Relaxed structures from a DFT study of interstitial Mn in HfO2 (P21/c)

They can include metastable forms and reference structures, such as a clean host or a free molecule. Learned potentials proposed many of the starting structures, and made any amorphous part.

A periodic cell (Hf48MnO96, charge -3), relaxed in r2SCAN:
145
Lattice="-4.249 10.3634 -5.2171 -4.249 -10.3634 -5.2171 -6.8419 0 10.4537" pbc="T T T"
Hf -7.58 0.252 -8.929
O -8.689 -1.336 -7.71
O -6.866 -4.308 -7.024
O -6.854 0.882 -7.032
Hf -10.25 -0.215 -6.745
Hf -8.027 -2.8 -6.304
Hf -8.03 2.389 -6.302
O -6.319 -1.707 -6.037
O -6.337 3.459 -5.968
O -4.516 -3.903 -5.354
O -4.519 -9.111 -5.334
O -9.603 1.259 -5.342
O -4.505 1.272 -5.329
O -4.494 6.455 -5.303
O -9.133 -1.259 -5.104
O -7.297 -3.447 -4.415
O -7.303 1.722 -4.402
O -7.311 6.93 -4.387
Hf -5.577 -7.543 -4.132
Hf -10.722 -2.39 -4.144
Hf -5.554 -2.376 -4.133
Hf -5.588 2.839 -4.135
Hf -5.575 7.985 -4.137
Hf -8.47 -4.956 -3.695
Hf -3.324 -4.987 -3.725
Hf -8.471 0.213 -3.699
Hf -3.375 0.25 -3.688
Hf -8.5 5.404 -3.666
Hf -3.367 5.403 -3.702
O -6.761 -6.036 -3.423
O -11.86 -0.869 -3.424
O -6.746 -0.876 -3.428
O -6.758 4.336 -3.406
O -4.919 -9.036 -2.735
O -10.047 -3.846 -2.733
O -4.985 -3.809 -2.697
O -10.046 1.321 -2.738
O -4.935 1.355 -2.719
O -4.928 6.523 -2.717
O -4.49 -6.536 -2.485
O -9.559 -1.337 -2.493
O -4.428 -1.311 -2.494
O -9.541 3.839 -2.533
O -4.444 3.863 -2.488
O -7.738 -4.311 -1.813
O -12.877 0.778 -1.784
O -7.714 0.844 -1.826
O -2.637 0.886 -1.773
O -7.728 6.046 -1.782
O -2.675 -4.35 -1.737
Hf -5.997 -5.383 -1.532
Hf -11.119 -0.218 -1.512
Hf -6.008 -0.218 -1.527
Hf -6.017 4.966 -1.519
Hf -8.901 -2.805 -1.095
Hf -3.792 -2.822 -1.091
Hf -8.904 2.376 -1.116
Hf -3.804 2.392 -1.074
Hf -8.927 7.537 -1.05
O -12.169 3.194 -1.034
O -7.183 -6.894 -0.805
O -12.283 -1.737 -0.793
O -7.18 -1.716 -0.81
O -2.061 -1.724 -0.82
O -7.123 3.408 -0.841
O -2.1 3.479 -0.81
O -7.189 8.632 -0.824
O -10.472 -3.923 -0.122
O -5.371 -3.923 -0.091
O -10.426 1.218 -0.124
O -5.345 1.242 -0.112
O -5.355 6.439 -0.117
O -9.988 -6.434 0.104
O -4.875 -6.426 0.109
O -9.981 -1.271 0.134
O -4.878 -1.258 0.127
O -9.744 3.844 0.051
O -4.871 3.934 0.126
O -8.143 -3.457 0.748
O -8.159 -8.629 0.82
O -13.268 -3.457 0.826
O -13.275 1.728 0.773
O -8.116 1.671 0.786
O -3.057 1.738 0.82
O -8.177 6.892 0.802
Hf -11.504 2.946 0.973
Hf -6.444 -7.516 1.111
Hf -11.545 -2.378 1.108
Hf -6.439 -2.378 1.1
Hf -6.452 2.805 1.081
Hf -9.329 -4.94 1.499
Hf -9.339 0.235 1.53
Hf -4.219 0.217 1.527
Hf -9.424 5.334 1.539
O -7.645 -6.038 1.776
O -12.715 -0.863 1.811
O -7.619 -0.885 1.823
O -2.493 -0.851 1.792
O -7.614 4.271 1.82
O -12.895 4.073 1.978
O -10.918 -3.856 2.498
O -5.779 -3.825 2.53
O -10.875 1.331 2.507
O -5.778 1.341 2.498
O -10.927 6.607 2.552
O -10.399 -6.487 2.727
O -5.296 -1.323 2.735
O -5.292 3.85 2.728
O -10.408 -1.353 2.755
O -10.33 3.818 2.8
O -8.533 -4.155 3.255
O -8.564 0.888 3.419
O -3.475 0.872 3.425
O -8.599 6.054 3.43
Hf -12 4.967 3.638
Hf -11.974 -5.395 3.709
Hf -11.968 -0.2 3.699
Hf -6.86 -0.2 3.693
Hf -6.896 4.959 3.678
Hf -7 -5.4 3.797
Hf -9.754 -7.999 4.13
Hf -9.777 2.371 4.146
Hf -4.647 2.39 4.14
Hf -9.737 -2.822 4.188
Hf -9.767 7.557 4.156
O -8.039 -1.672 4.449
O -8.042 3.461 4.434
O -6.225 1.277 5.112
O -6.304 -3.872 5.17
O -10.892 -6.485 5.31
O -10.862 -1.214 5.35
O -5.694 -1.21 5.331
O -10.841 3.926 5.368
O -10.842 9.118 5.357
O -9.031 1.749 6.059
O -9.113 -3.216 6.182
Mn -7.775 -4.785 6.253
Hf -7.304 2.828 6.312
Hf -7.292 -2.234 6.353
Hf -5.071 0.236 6.755
O -8.479 4.322 7.037
O -8.465 -0.737 7.051
O -6.646 1.37 7.729
O -6.166 -1.281 7.972
Hf -7.749 -0.188 8.95

A periodic cell (Hf48MnO96, charge -2, atomic moments summing to 1 μB), relaxed in r2SCAN:
145
Lattice="-4.249 10.3634 -5.2171 -4.249 -10.3634 -5.2171 -6.8419 0 10.4537" pbc="T T T"
Hf -7.661 0.203 -8.898
O -8.735 -1.348 -7.704
O -6.858 -4.309 -7.037
O -6.905 0.845 -6.998
Hf -10.262 -0.214 -6.736
Hf -8.028 -2.802 -6.308
Hf -8.039 2.364 -6.306
O -6.331 -1.726 -5.995
O -6.317 3.456 -6.036
O -4.51 -9.103 -5.362
O -4.501 -3.919 -5.342
O -9.613 1.251 -5.316
O -4.498 1.261 -5.325
O -4.516 6.433 -5.341
O -9.12 -1.255 -5.113
O -7.298 -3.469 -4.413
O -7.303 1.733 -4.402
O -7.299 6.91 -4.405
Hf -5.564 -7.557 -4.146
Hf -10.684 -2.363 -4.124
Hf -5.582 -2.357 -4.147
Hf -5.568 2.796 -4.145
Hf -5.578 7.99 -4.14
Hf -8.464 -4.981 -3.706
Hf -3.371 -4.945 -3.695
Hf -8.478 0.211 -3.684
Hf -3.366 0.215 -3.715
Hf -8.463 5.39 -3.696
Hf -3.333 5.422 -3.718
O -6.742 -6.068 -3.429
O -11.866 -0.864 -3.432
O -6.747 -0.858 -3.417
O -6.74 4.318 -3.427
O -4.987 -9.005 -2.701
O -10.035 -3.872 -2.745
O -4.933 -3.839 -2.729
O -10.029 1.333 -2.701
O -4.924 1.333 -2.726
O -4.919 6.511 -2.74
O -4.43 -6.51 -2.499
O -9.525 -1.363 -2.537
O -4.437 -1.33 -2.497
O -9.541 3.842 -2.493
O -4.438 3.841 -2.501
O -7.706 -4.358 -1.829
O -2.629 -4.301 -1.789
O -12.853 0.873 -1.781
O -7.724 0.856 -1.796
O -2.616 0.866 -1.815
O -7.721 6.046 -1.8
Hf -6.002 -5.414 -1.529
Hf -11.131 -0.259 -1.468
Hf -6.009 -0.222 -1.525
Hf -6.001 4.958 -1.531
Hf -8.878 -2.831 -1.12
Hf -3.801 -2.803 -1.085
Hf -8.909 2.354 -1.059
Hf -3.781 2.374 -1.093
Hf -8.9 7.557 -1.08
O -12.211 -1.927 -0.978
O -7.176 -6.919 -0.804
O -7.114 -1.78 -0.845
O -2.086 -1.716 -0.813
O -7.179 3.446 -0.823
O -2.066 3.466 -0.825
O -7.182 8.635 -0.808
O -10.427 -3.961 -0.134
O -5.338 -3.948 -0.118
O -5.351 1.25 -0.122
O -10.518 1.294 -0.083
O -10.472 6.449 -0.112
O -5.35 6.433 -0.13
O -9.745 -1.345 0.03
O -9.978 -6.456 0.125
O -4.872 -6.45 0.119
O -4.859 -1.255 0.121
O -4.875 3.915 0.109
O -9.95 3.958 0.103
O -8.159 -8.641 0.816
O -13.266 -3.468 0.776
O -8.111 -3.512 0.781
O -8.166 1.704 0.798
O -3.043 1.722 0.798
O -8.154 6.905 0.812
O -13.375 1.888 0.902
Hf -11.498 -2.268 0.982
Mn -11.99 0.399 0.972
Hf -6.437 -7.565 1.101
Hf -6.44 -2.381 1.08
Hf -6.461 2.784 1.074
Hf -11.546 2.921 1.11
Hf -9.336 -4.951 1.52
Hf -9.395 0.154 1.534
Hf -4.223 0.218 1.523
Hf -9.322 5.405 1.53
O -7.611 -6.062 1.81
O -7.607 -0.917 1.816
O -2.507 -0.863 1.795
O -7.607 4.303 1.79
O -12.734 4.395 1.83
O -12.906 -1.061 1.914
O -5.774 -3.851 2.491
O -10.88 -3.843 2.489
O -5.793 1.327 2.49
O -10.902 1.417 2.538
O -10.899 6.53 2.501
O -10.411 -6.522 2.733
O -5.286 -1.341 2.73
O -5.303 3.831 2.724
O -10.412 3.891 2.743
O -10.416 9.033 2.729
O -10.349 -1.364 2.783
O -8.567 -4.308 3.412
O -8.59 0.863 3.429
O -3.492 0.858 3.421
O -8.611 5.979 3.419
Hf -11.986 -0.225 3.641
Hf -11.975 -5.38 3.684
Hf -6.857 -5.392 3.684
Hf -6.886 -0.229 3.683
Hf -11.995 4.979 3.717
Hf -6.868 4.954 3.696
Hf -9.768 -7.975 4.14
Hf -9.767 -2.821 4.136
Hf -9.765 2.37 4.144
Hf -4.656 2.367 4.138
Hf -9.755 7.53 4.129
O -8.042 -6.882 4.417
O -8.037 -1.732 4.426
O -8.035 3.442 4.413
O -6.217 1.247 5.104
O -10.858 -6.413 5.335
O -5.729 -1.257 5.337
O -10.847 3.931 5.347
O -10.867 9.092 5.323
O -10.841 -1.263 5.35
O -9.029 -3.448 6.048
O -9.022 1.719 6.034
Hf -7.303 -2.366 6.307
Hf -7.301 2.8 6.306
Hf -5.074 0.209 6.753
O -8.48 -0.864 7.027
O -8.472 4.308 7.022
O -6.658 1.336 7.712
Hf -7.734 -0.221 8.918

A periodic cell (Hf48MnO96, atomic moments summing to 2.9 μB), relaxed in r2SCAN:
145
Lattice="-4.249 10.3634 -5.2171 -4.249 -10.3634 -5.2171 -6.8419 0 10.4537" pbc="T T T"
Hf -7.681 0.199 -8.887
O -8.721 -1.344 -7.703
O -6.853 -4.307 -7.027
O -6.876 0.841 -7.007
Hf -10.269 -0.212 -6.733
Hf -8.035 -2.81 -6.305
Hf -8.028 2.374 -6.314
O -6.327 -1.723 -5.994
O -6.306 3.459 -6.038
O -4.506 -9.104 -5.338
O -4.493 -3.917 -5.336
O -9.595 1.255 -5.334
O -4.491 1.251 -5.336
O -4.49 6.437 -5.327
O -9.116 -1.256 -5.12
O -7.3 -3.464 -4.404
O -7.281 1.728 -4.421
O -7.307 6.9 -4.405
Hf -10.667 -2.398 -4.154
Hf -5.571 -7.553 -4.132
Hf -5.577 -2.381 -4.123
Hf -5.569 2.809 -4.136
Hf -5.594 7.981 -4.127
Hf -8.466 -4.976 -3.687
Hf -3.361 -4.948 -3.692
Hf -8.437 0.214 -3.72
Hf -3.354 0.216 -3.688
Hf -8.471 5.392 -3.69
Hf -3.351 5.393 -3.694
O -6.746 -6.054 -3.413
O -11.866 -0.896 -3.442
O -6.731 -0.86 -3.419
O -6.747 4.311 -3.418
O -4.97 -9.003 -2.703
O -10.038 -3.865 -2.722
O -4.931 -3.847 -2.719
O -10.003 1.33 -2.745
O -4.922 1.337 -2.722
O -4.92 6.508 -2.726
O -4.429 -6.507 -2.495
O -9.49 -1.382 -2.548
O -4.439 -1.335 -2.486
O -9.548 3.842 -2.488
O -4.438 3.844 -2.491
O -7.721 -4.333 -1.797
O -2.622 -4.303 -1.79
O -12.803 0.882 -1.767
O -7.727 0.86 -1.803
O -2.614 0.869 -1.8
O -7.728 6.045 -1.799
Hf -11.034 -0.233 -1.643
Hf -6.003 -5.408 -1.52
Hf -6.007 -0.217 -1.518
Hf -6.008 4.962 -1.527
Hf -8.887 -2.821 -1.086
Hf -3.799 -2.805 -1.077
Hf -8.893 2.376 -1.077
Hf -3.787 2.374 -1.079
Hf -8.903 7.558 -1.081
O -7.183 -6.911 -0.798
O -12.296 -1.706 -0.779
O -7.165 -1.739 -0.811
O -2.089 -1.722 -0.805
O -7.18 3.453 -0.807
O -2.071 3.463 -0.806
O -7.178 8.628 -0.815
O -10.459 -3.946 -0.106
O -5.361 -3.936 -0.108
O -10.49 1.275 -0.119
O -5.359 1.255 -0.111
O -5.349 6.432 -0.121
O -10.473 6.454 -0.104
O -9.985 -6.45 0.134
O -4.867 -6.445 0.116
O -9.931 -1.283 0.082
O -4.876 -1.255 0.128
O -4.876 3.923 0.12
O -9.962 3.961 0.118
Mn -12.142 0.244 0.573
O -8.155 -8.651 0.822
O -13.25 -3.503 0.797
O -8.151 -3.476 0.813
O -8.164 1.719 0.804
O -3.05 1.726 0.812
O -8.148 6.899 0.802
O -13.352 1.884 0.934
Hf -6.433 -7.562 1.083
Hf -11.52 -2.438 1.082
Hf -6.443 -2.378 1.092
Hf -6.446 2.802 1.09
Hf -11.548 2.908 1.112
Hf -9.317 -4.983 1.539
Hf -9.342 0.202 1.529
Hf -4.224 0.22 1.53
Hf -9.323 5.42 1.538
O -7.605 -6.06 1.816
O -7.621 -0.881 1.813
O -2.508 -0.86 1.801
O -7.617 4.309 1.811
O -12.707 4.401 1.82
O -12.82 -1.032 1.907
O -10.882 -3.869 2.513
O -5.785 -3.849 2.501
O -10.939 1.344 2.49
O -5.8 1.333 2.501
O -10.893 6.534 2.514
O -10.41 -6.528 2.749
O -10.425 -1.341 2.74
O -5.311 -1.334 2.735
O -5.305 3.837 2.734
O -10.412 3.863 2.744
O -10.41 9.04 2.748
O -8.578 -4.311 3.428
O -8.608 0.867 3.42
O -3.496 0.861 3.428
O -8.577 6.062 3.419
Hf -11.982 -5.401 3.713
Hf -6.858 -5.39 3.701
Hf -11.994 -0.237 3.744
Hf -6.879 -0.216 3.701
Hf -11.988 4.988 3.721
Hf -6.874 4.955 3.701
Hf -9.759 -2.809 4.149
Hf -9.767 2.375 4.147
Hf -4.656 2.369 4.147
Hf -9.769 -7.982 4.157
Hf -9.759 7.563 4.156
O -8.042 -6.888 4.432
O -8.05 -1.716 4.427
O -8.048 3.454 4.426
O -6.224 1.252 5.118
O -10.852 -6.423 5.346
O -5.736 -1.251 5.348
O -10.854 -1.255 5.355
O -10.846 3.925 5.353
O -10.893 9.083 5.356
O -9.031 -3.439 6.043
O -9.024 1.72 6.037
Hf -7.304 -2.366 6.32
Hf -7.304 2.8 6.322
Hf -5.088 0.214 6.761
O -8.475 -0.863 7.041
O -8.474 4.304 7.042
O -6.641 1.331 7.733
Hf -7.739 -0.222 8.939

A periodic cell (Hf48MnO96, charge +2, atomic moments summing to 2.9 μB), relaxed in r2SCAN:
145
Lattice="-4.249 10.3634 -5.2171 -4.249 -10.3634 -5.2171 -6.8419 0 10.4537" pbc="T T T"
Hf -7.826 0.213 -8.784
O -8.723 -1.325 -7.684
O -6.86 -4.304 -7.028
O -6.897 0.864 -7.022
Hf -10.313 -0.216 -6.691
Hf -8.034 -2.808 -6.291
Hf -8.046 2.402 -6.279
O -6.308 -1.715 -6.069
O -6.316 3.461 -6.022
O -4.509 -9.095 -5.295
O -4.486 -3.927 -5.339
O -9.601 1.255 -5.315
O -4.492 1.256 -5.346
O -4.492 6.432 -5.331
O -9.121 -1.255 -5.109
O -7.288 -3.45 -4.415
O -7.275 1.737 -4.414
O -7.304 6.9 -4.409
Hf -5.614 -7.531 -4.127
Hf -10.675 -2.402 -4.145
Hf -5.56 -2.377 -4.145
Hf -5.561 2.822 -4.126
Hf -5.612 7.977 -4.126
Hf -8.47 -4.963 -3.692
Hf -3.356 -4.959 -3.686
Hf -8.409 0.217 -3.733
Hf -3.352 0.215 -3.691
Hf -8.47 5.393 -3.682
Hf -3.353 5.4 -3.695
O -6.754 -6.034 -3.408
O -11.824 -0.864 -3.402
O -6.712 -0.857 -3.438
O -6.747 4.315 -3.41
O -5.015 -8.982 -2.672
O -10.038 -3.857 -2.712
O -4.924 -3.844 -2.726
O -9.999 1.325 -2.739
O -4.914 1.341 -2.725
O -4.919 6.528 -2.722
O -4.436 -6.507 -2.494
O -9.457 -1.382 -2.534
O -4.424 -1.336 -2.495
O -9.555 3.836 -2.484
O -4.43 3.858 -2.492
O -7.719 -4.329 -1.798
O -2.608 -4.313 -1.807
O -7.724 0.852 -1.803
O -2.607 0.88 -1.8
O -7.726 6.049 -1.796
O -12.826 0.825 -1.686
Hf -10.895 -0.213 -1.64
Hf -6.003 -5.401 -1.514
Hf -5.994 -0.218 -1.522
Hf -6.003 4.97 -1.524
Hf -8.859 -2.832 -1.079
Hf -3.794 -2.81 -1.088
Hf -8.861 2.387 -1.08
Hf -3.797 2.378 -1.082
Hf -8.911 7.541 -1.08
O -7.186 -6.913 -0.79
O -12.314 -1.664 -0.791
O -7.163 -1.731 -0.806
O -2.071 -1.727 -0.804
O -7.17 3.463 -0.796
O -2.074 3.469 -0.802
O -7.199 8.628 -0.792
O -10.471 -3.92 -0.101
O -5.357 -3.93 -0.112
O -10.449 1.261 -0.121
O -5.36 1.255 -0.111
O -10.473 6.438 -0.098
O -5.355 6.44 -0.111
Mn -12.78 0.002 0.015
O -9.987 -6.436 0.134
O -4.869 -6.44 0.122
O -9.963 -1.268 0.089
O -4.864 -1.256 0.123
O -9.981 3.932 0.126
O -4.868 3.93 0.123
O -8.15 -3.469 0.813
O -13.253 -3.447 0.816
O -13.25 1.665 0.822
O -8.153 1.726 0.815
O -3.062 1.731 0.817
O -8.156 6.902 0.815
O -8.165 -8.648 0.863
Hf -6.439 -7.556 1.085
Hf -11.486 -2.462 1.104
Hf -6.427 -2.378 1.093
Hf -11.505 2.844 1.106
Hf -6.43 2.81 1.099
Hf -9.308 -4.976 1.538
Hf -9.31 0.215 1.527
Hf -4.231 0.218 1.533
Hf -9.322 5.407 1.536
O -12.738 -0.824 1.717
O -7.612 -6.059 1.822
O -7.617 -0.88 1.812
O -2.5 -0.852 1.814
O -12.736 4.289 1.819
O -7.616 4.313 1.819
O -10.888 -3.864 2.511
O -5.794 -3.858 2.504
O -10.91 1.332 2.489
O -5.8 1.336 2.506
O -10.905 6.514 2.513
O -10.427 -6.499 2.736
O -10.459 -1.346 2.714
O -5.311 -1.341 2.737
O -10.41 3.85 2.735
O -5.301 3.843 2.738
O -10.405 9.033 2.759
O -8.589 -4.318 3.432
O -8.602 0.859 3.42
O -3.513 0.857 3.45
O -8.579 6.075 3.429
Hf -12.007 -5.387 3.71
Hf -6.87 -5.4 3.707
Hf -11.977 -0.186 3.716
Hf -6.872 -0.215 3.703
Hf -11.993 4.956 3.712
Hf -6.869 4.959 3.698
Hf -9.829 -7.901 4.144
Hf -9.755 2.376 4.147
Hf -9.81 7.52 4.142
Hf -9.757 -2.805 4.152
Hf -4.664 2.377 4.156
O -8.061 -6.916 4.432
O -8.045 -1.72 4.429
O -8.042 3.457 4.424
O -6.222 1.247 5.128
O -10.845 -6.443 5.349
O -10.844 -1.247 5.337
O -10.842 3.926 5.347
O -5.732 -1.256 5.357
O -10.867 9.102 5.369
O -9.024 -3.457 6.041
O -9.021 1.72 6.036
Hf -7.311 -2.376 6.318
Hf -7.31 2.805 6.313
Hf -5.089 0.187 6.749
O -8.464 -0.86 7.045
O -8.477 4.318 7.033
O -6.607 1.347 7.751
Hf -7.755 -0.215 8.938

A periodic cell (Hf48MnO96, charge +4, atomic moments summing to 2.9 μB), relaxed in r2SCAN:
145
Lattice="-4.249 10.3634 -5.2171 -4.249 -10.3634 -5.2171 -6.8419 0 10.4537" pbc="T T T"
Hf -7.909 0.238 -8.737
O -8.723 -1.318 -7.698
O -6.853 -4.291 -7.047
O -6.914 0.873 -7.027
Hf -10.342 -0.215 -6.676
Hf -8.011 -2.795 -6.3
Hf -8.046 2.434 -6.264
O -6.299 -1.705 -6.1
O -6.308 3.473 -6.026
O -4.538 -9.06 -5.285
O -4.491 -3.923 -5.341
O -9.599 1.254 -5.291
O -4.493 1.269 -5.33
O -4.461 6.485 -5.342
O -9.121 -1.255 -5.14
O -7.286 -3.443 -4.425
O -7.267 1.759 -4.413
O -7.288 6.922 -4.399
Hf -10.658 -2.463 -4.201
Hf -5.546 -2.384 -4.155
Hf -5.637 -7.525 -4.143
Hf -5.541 2.836 -4.129
Hf -5.613 7.985 -4.133
Hf -8.364 0.213 -3.77
Hf -8.462 -4.976 -3.699
Hf -3.373 -4.952 -3.687
Hf -3.347 0.221 -3.691
Hf -8.463 5.396 -3.693
Hf -3.332 5.421 -3.71
O -6.68 -0.842 -3.473
O -6.752 -6.03 -3.412
O -11.832 -0.919 -3.407
O -6.738 4.323 -3.423
O -10.034 -3.881 -2.722
O -4.921 -3.838 -2.726
O -10.013 1.314 -2.684
O -4.912 1.351 -2.719
O -4.911 6.536 -2.734
O -5.051 -8.967 -2.649
O -9.402 -1.43 -2.6
O -4.432 -6.503 -2.507
O -4.41 -1.333 -2.5
O -9.549 3.842 -2.507
O -4.415 3.872 -2.505
O -7.715 -4.36 -1.803
O -2.604 -4.298 -1.808
Hf -10.82 -0.316 -1.783
O -7.726 0.835 -1.83
O -2.602 0.887 -1.802
O -7.72 6.036 -1.805
O -12.873 0.792 -1.642
Hf -5.973 4.995 -1.556
Hf -5.995 -5.402 -1.518
Hf -5.98 -0.224 -1.531
Hf -8.819 -2.857 -1.074
Hf -3.779 -2.794 -1.092
Hf -8.774 2.444 -1.147
Hf -3.808 2.381 -1.088
Hf -8.923 7.517 -1.092
O -7.187 -6.924 -0.786
O -7.131 -1.751 -0.825
O -2.016 -1.721 -0.798
O -7.139 3.442 -0.843
O -2.09 3.485 -0.81
O -7.205 8.607 -0.81
O -12.277 -1.528 -0.739
O -10.467 -3.925 -0.102
O -5.329 -3.925 -0.114
O -5.391 1.252 -0.113
O -10.469 6.389 -0.095
O -5.337 6.435 -0.128
O -10.937 0.947 0.015
O -9.981 -6.44 0.119
O -4.873 -6.439 0.114
O -9.888 -1.319 0.051
O -4.845 -1.253 0.117
Mn -12.598 0.134 0.057
O -10.003 3.838 0.11
O -4.902 3.918 0.123
O -8.33 1.706 0.73
O -8.123 -3.498 0.805
O -13.226 -3.404 0.796
O -13.309 1.63 0.828
O -3.085 1.741 0.814
O -8.145 6.867 0.787
O -8.158 -8.68 0.877
Hf -6.452 -7.564 1.076
Hf -11.449 -2.479 1.096
Hf -6.407 -2.391 1.087
Hf -6.445 2.787 1.097
Hf -11.532 2.878 1.158
Hf -9.303 -4.987 1.535
Hf -4.236 0.216 1.525
Hf -9.325 5.401 1.535
Hf -9.316 0.144 1.582
O -12.703 -0.738 1.672
O -7.626 -6.087 1.833
O -7.616 -0.897 1.813
O -2.48 -0.826 1.807
O -12.753 4.287 1.833
O -7.638 4.275 1.805
O -10.875 -3.858 2.51
O -5.793 -3.871 2.502
O -5.831 1.326 2.491
O -10.911 1.365 2.535
O -10.897 6.52 2.515
O -10.437 -6.497 2.723
O -5.306 -1.352 2.726
O -10.476 -1.341 2.703
O -5.314 3.822 2.718
O -10.414 3.875 2.731
O -10.394 9.031 2.739
O -8.59 -4.334 3.433
O -8.596 0.848 3.417
O -8.55 6.121 3.403
O -3.542 0.843 3.456
Hf -12.013 -5.377 3.701
Hf -6.888 -5.424 3.702
Hf -11.974 -0.155 3.738
Hf -6.86 -0.232 3.705
Hf -11.991 4.983 3.72
Hf -6.862 4.958 3.683
Hf -9.864 -7.873 4.128
Hf -9.753 2.384 4.147
Hf -9.793 7.547 4.126
Hf -9.752 -2.816 4.159
Hf -4.672 2.378 4.154
O -8.043 -1.733 4.423
O -8.042 3.463 4.411
O -8.083 -6.943 4.458
O -6.22 1.236 5.127
O -10.851 -6.435 5.337
O -5.731 -1.274 5.348
O -10.838 -1.239 5.327
O -10.837 3.958 5.336
O -10.744 9.209 5.344
O -9.027 -3.46 6.039
O -9.019 1.728 6.029
Hf -7.318 -2.382 6.317
Hf -7.316 2.817 6.296
Hf -5.116 0.172 6.728
O -8.455 -0.853 7.041
O -8.469 4.338 7.016
O -6.602 1.349 7.741
Hf -7.743 -0.189 8.923

A periodic cell (Hf48MnO96, charge +3, atomic moments summing to 3.8 μB), relaxed in r2SCAN:
145
Lattice="-4.249 10.3634 -5.2171 -4.249 -10.3634 -5.2171 -6.8419 0 10.4537" pbc="T T T"
Hf -7.547 0.253 -8.903
O -8.654 -1.302 -7.761
O -6.889 -4.316 -7.028
O -6.847 0.889 -7.02
Hf -10.18 -0.114 -6.726
Hf -8.02 -2.792 -6.305
Hf -8.012 2.393 -6.294
O -6.326 -1.706 -6.024
O -6.323 3.478 -6.006
O -4.449 6.458 -5.364
O -4.495 -9.092 -5.323
O -4.514 -3.925 -5.33
O -9.59 1.273 -5.32
O -4.502 1.275 -5.328
O -9.178 -1.244 -5.127
O -7.312 -3.445 -4.418
O -7.296 1.736 -4.4
O -7.275 6.976 -4.285
Hf -5.275 8.01 -4.318
Hf -5.571 -7.548 -4.138
Hf -10.68 -2.413 -4.114
Hf -5.579 -2.372 -4.133
Hf -5.583 2.82 -4.127
Hf -8.458 -4.967 -3.69
Hf -3.378 -4.971 -3.676
Hf -8.459 0.22 -3.678
Hf -3.382 0.242 -3.698
Hf -8.548 5.298 -3.695
Hf -3.317 5.389 -3.698
O -11.859 -0.887 -3.46
O -6.748 -6.048 -3.412
O -6.751 -0.866 -3.406
O -6.778 4.343 -3.393
O -4.927 -9.031 -2.71
O -10.041 -3.851 -2.729
O -4.929 -3.833 -2.701
O -10.036 1.335 -2.718
O -4.931 1.354 -2.712
O -4.97 6.577 -2.74
Mn -7.26 7.788 -2.607
O -4.442 -6.515 -2.487
O -9.549 -1.347 -2.503
O -4.437 -1.329 -2.477
O -9.551 3.852 -2.494
O -4.45 3.869 -2.488
O -7.727 -4.313 -1.799
O -12.837 0.856 -1.798
O -7.729 0.868 -1.793
O -2.615 0.883 -1.806
O -7.732 6.169 -1.813
O -2.62 -4.294 -1.744
Hf -6.019 -5.399 -1.527
Hf -11.1 -0.21 -1.528
Hf -6.019 -0.213 -1.516
Hf -5.967 4.932 -1.504
Hf -8.899 -2.808 -1.073
Hf -3.797 -2.766 -1.092
Hf -8.906 2.368 -1.066
Hf -3.779 2.373 -1.081
O -7.206 8.579 -0.919
O -7.183 -6.914 -0.804
O -12.239 -1.742 -0.831
O -7.166 -1.735 -0.787
O -2.02 -1.712 -0.797
O -7.204 3.506 -0.794
O -2.077 3.468 -0.798
O -10.461 -3.935 -0.105
O -5.299 -3.934 -0.076
O -10.468 1.25 -0.104
O -5.359 1.262 -0.103
O -5.375 6.44 -0.129
O -9.976 -6.454 0.123
O -4.888 -6.452 0.115
O -9.963 -1.256 0.125
O -4.854 -1.254 0.139
O -9.983 3.91 0.119
O -4.87 3.924 0.113
O -8.154 -8.659 0.801
O -8.151 -3.474 0.819
O -13.286 -3.425 0.815
O -13.267 1.748 0.823
O -8.151 1.716 0.81
O -3.026 1.683 0.806
O -8.208 6.892 0.809
Hf -6.466 -7.573 1.089
Hf -11.537 -2.371 1.098
Hf -6.458 -2.389 1.099
Hf -11.549 2.805 1.104
Hf -6.45 2.814 1.092
Hf -9.352 -4.97 1.534
Hf -9.333 0.213 1.532
Hf -4.263 0.259 1.513
Hf -9.349 5.341 1.575
O -7.632 -6.07 1.816
O -2.496 -0.974 1.819
O -12.698 -0.851 1.81
O -7.583 -0.863 1.824
O -12.732 4.327 1.83
O -7.615 4.3 1.82
O -10.917 -3.844 2.506
O -10.889 1.336 2.51
O -5.78 1.314 2.5
O -10.895 6.517 2.53
O -5.827 -3.879 2.558
O -10.428 -6.516 2.739
O -10.402 -1.336 2.742
O -10.42 3.846 2.741
O -5.298 3.83 2.724
O -10.426 9.031 2.721
O -5.246 -1.401 2.75
O -8.622 -4.329 3.44
O -3.45 0.845 3.403
O -8.594 0.861 3.438
O -8.566 6.025 3.423
Hf -11.985 -5.393 3.717
Hf -6.933 -5.435 3.698
Hf -11.968 -0.21 3.714
Hf -6.911 -0.206 3.711
Hf -6.847 4.942 3.71
Hf -11.994 4.968 3.702
Hf -9.772 -7.986 4.145
Hf -4.646 2.364 4.14
Hf -9.679 7.558 4.081
Hf -9.783 -2.809 4.151
Hf -9.767 2.38 4.158
Hf -4.958 -2.832 4.34
O -8.054 -6.93 4.427
O -8.033 -1.756 4.434
O -8.043 3.455 4.425
O -6.215 1.238 5.114
O -6.352 -3.991 5.191
O -10.723 9.172 5.279
O -10.851 -6.431 5.354
O -5.782 -1.276 5.378
O -10.859 -1.245 5.353
O -10.856 3.945 5.352
O -9.028 1.729 6.042
O -9.082 -3.437 6.081
Hf -7.304 2.804 6.309
Hf -7.395 -2.374 6.388
Hf -5.077 0.216 6.765
O -8.507 -0.841 7.044
O -8.476 4.321 7.029
O -6.652 1.338 7.725
Hf -7.723 -0.16 8.894
